Relaxed structures: SiTe

Sheets with different numbers of (0001) layers were taken from layered SiTe, stacked as in the bulk. Each sheet stands free in vacuum, and its atoms and in-plane lattice relaxed.

SiTe (R-3m), relaxed in r2SCAN+rVV10 (our DFT code):
{"group": "R-3m", "cell": {"a": 3.857, "c": 23.977}, "sites": [["Si", "6c", 0, 0, 0.1986], ["Te", "6c", 0, 0, 0.4064]]}

SiTe (R-3m), relaxed in rVV10 (Quantum ESPRESSO):
{"group": "R-3m", "cell": {"a": 3.935, "c": 23.963}, "sites": [["Si", "6c", 0, 0, 0.2], ["Te", "6c", 0, 0, 0.404]]}

SiTe (R-3m), relaxed in LDA (GPAW):
{"group": "R-3m", "cell": {"a": 3.81, "c": 23.027}, "sites": [["Si", "6c", 0, 0, 0.1985], ["Te", "6c", 0, 0, 0.4037]]}

SiTe (R-3m), relaxed in rev-vdW-DF2 (CP2K):
{"group": "R-3m", "cell": {"a": 3.906, "c": 23.896}, "sites": [["Si", "6c", 0, 0, 0.1989], ["Te", "6c", 0, 0, 0.4043]]}

A sheet of SiTe (R-3m), 1 layer, relaxed in r2SCAN+rVV10 (our DFT code):
4
Lattice="3.8565 0 0 -1.9283 3.3398 0 0 0 17.5966" pbc="T T F"
Te 1.928 1.113 6.561
Si 0 2.227 8.033
Si 0 0 9.564
Te 1.928 1.113 11.036

A sheet of SiTe (R-3m), 1 layer, relaxed in rVV10 (Quantum ESPRESSO):
4
Lattice="3.9309 0 0 -1.9655 3.4043 0 0 0 17.5966" pbc="T T F"
Te 1.965 1.135 6.497
Si 0 2.27 7.993
Si 0 0 9.603
Te 1.965 1.135 11.099

A sheet of SiTe (R-3m), 1 layer, relaxed in LDA (GPAW):
4
Lattice="3.8046 0 0 -1.9023 3.2949 0 0 0 17.5966" pbc="T T F"
Te 1.902 1.098 6.591
Si 0 2.197 8.065
Si 0 0 9.531
Te 1.902 1.098 11.006

A sheet of SiTe (R-3m), 1 layer, relaxed in rev-vdW-DF2 (CP2K):
4
Lattice="3.9003 0 0 -1.9501 3.3777 0 0 0 17.5966" pbc="T T F"
Te 1.95 1.126 6.514
Si 0 2.252 8.026
Si 0 0 9.57
Te 1.95 1.126 11.083

A sheet of SiTe (R-3m), 2 layers, relaxed in r2SCAN+rVV10 (our DFT code):
8
Lattice="3.8561 0 0 -1.928 3.3394 0 0 0 25.5985" pbc="T T F"
Te 1.928 1.113 6.559
Si 0 2.226 8.034
Si 0 0 9.566
Te 1.928 1.113 11.043
Te 0 0 14.556
Si 1.928 1.113 16.032
Si 0 2.226 17.564
Te 0 0 19.04

A sheet of SiTe (R-3m), 2 layers, relaxed in rVV10 (Quantum ESPRESSO):
8
Lattice="3.9315 0 0 -1.9658 3.4048 0 0 0 25.5985" pbc="T T F"
Te 1.966 1.135 6.49
Si 0 2.27 7.989
Si 0 0 9.593
Te 1.966 1.135 11.093
Te 0 0 14.505
Si 1.966 1.135 16.006
Si 0 2.27 17.609
Te 0 0 19.108

A sheet of SiTe (R-3m), 2 layers, relaxed in LDA (GPAW):
8
Lattice="3.8065 0 0 -1.9032 3.2965 0 0 0 25.5985" pbc="T T F"
Te 1.903 1.099 6.743
Si 0 2.198 8.221
Si 0 0 9.69
Te 1.903 1.099 11.172
Te 0 0 14.427
Si 1.903 1.099 15.909
Si 0 2.198 17.378
Te 0 0 18.855

A sheet of SiTe (R-3m), 2 layers, relaxed in rev-vdW-DF2 (CP2K):
8
Lattice="3.9027 0 0 -1.9513 3.3798 0 0 0 25.5985" pbc="T T F"
Te 1.951 1.127 6.526
Si 0 2.253 8.041
Si 0 0 9.585
Te 1.951 1.127 11.1
Te 0 0 14.498
Si 1.951 1.127 16.013
Si 0 2.253 17.557
Te 0 0 19.073

A sheet of SiTe (R-3m), 3 layers, relaxed in r2SCAN+rVV10 (our DFT code):
12
Lattice="3.8561 0 0 -1.9281 3.3395 0 0 0 33.6003" pbc="T T F"
Te 1.928 1.113 6.551
Si 0 2.226 8.027
Si 0 0 9.561
Te 1.928 1.113 11.038
Te 0 0 14.556
Si 1.928 1.113 16.035
Si 0 2.226 17.565
Te 0 0 19.044
Te 0 2.226 22.563
Si 0 0 24.039
Si 1.928 1.113 25.574
Te 0 2.226 27.049

A sheet of SiTe (R-3m), 3 layers, relaxed in rVV10 (Quantum ESPRESSO):
12
Lattice="3.9317 0 0 -1.9659 3.405 0 0 0 33.6003" pbc="T T F"
Te 1.966 1.135 6.486
Si 0 2.27 7.986
Si 0 0 9.589
Te 1.966 1.135 11.09
Te 0 0 14.498
Si 1.966 1.135 16.002
Si 0 2.27 17.599
Te 0 0 19.102
Te 0 2.27 22.51
Si 0 0 24.011
Si 1.966 1.135 25.614
Te 0 2.27 27.114

A sheet of SiTe (R-3m), 3 layers, relaxed in LDA (GPAW):
12
Lattice="3.8074 0 0 -1.9037 3.2973 0 0 0 33.6003" pbc="T T F"
Te 1.904 1.099 6.896
Si 0 2.198 8.373
Si 0 0 9.843
Te 1.904 1.099 11.325
Te 0 0 14.581
Si 1.904 1.099 16.066
Si 0 2.198 17.534
Te 0 0 19.019
Te 0 2.198 22.276
Si 0 0 23.757
Si 1.904 1.099 25.227
Te 0 2.198 26.704

A sheet of SiTe (R-3m), 3 layers, relaxed in rev-vdW-DF2 (CP2K):
12
Lattice="3.9037 0 0 -1.9518 3.3807 0 0 0 33.6003" pbc="T T F"
Te 1.952 1.127 6.539
Si 0 2.254 8.054
Si 0 0 9.601
Te 1.952 1.127 11.115
Te 0 0 14.512
Si 1.952 1.127 16.03
Si 0 2.254 17.57
Te 0 0 19.088
Te 0 2.254 22.486
Si 0 0 24
Si 1.952 1.127 25.546
Te 0 2.254 27.061
